Relaxed structures: SnP

In SnP, a fraction x of the P atoms was replaced by As. Every composition used one cell of 8 atoms with 4 of these sites, and the atoms and the lattice relaxed.

SnP (Fm-3m), relaxed in PBE:
{"group": "Fm-3m", "cell": {"a": 5.593}, "sites": [["P", "4a", 0, 0, 0], ["Sn", "4b", 0, 0, 0.5]]}

Sn2AsP (P4/mmm), relaxed in PBE:
{"group": "P4/mmm", "cell": {"a": 4.035, "c": 5.704}, "sites": [["As", "1a", 0, 0, 0], ["P", "1d", 0.5, 0.5, 0.5], ["Sn", "1b", 0, 0, 0.5], ["Sn", "1c", 0.5, 0.5, 0]]}

SnAs (Fm-3m), relaxed in PBE:
{"group": "Fm-3m", "cell": {"a": 5.807}, "sites": [["As", "4a", 0, 0, 0], ["Sn", "4b", 0, 0, 0.5]]}
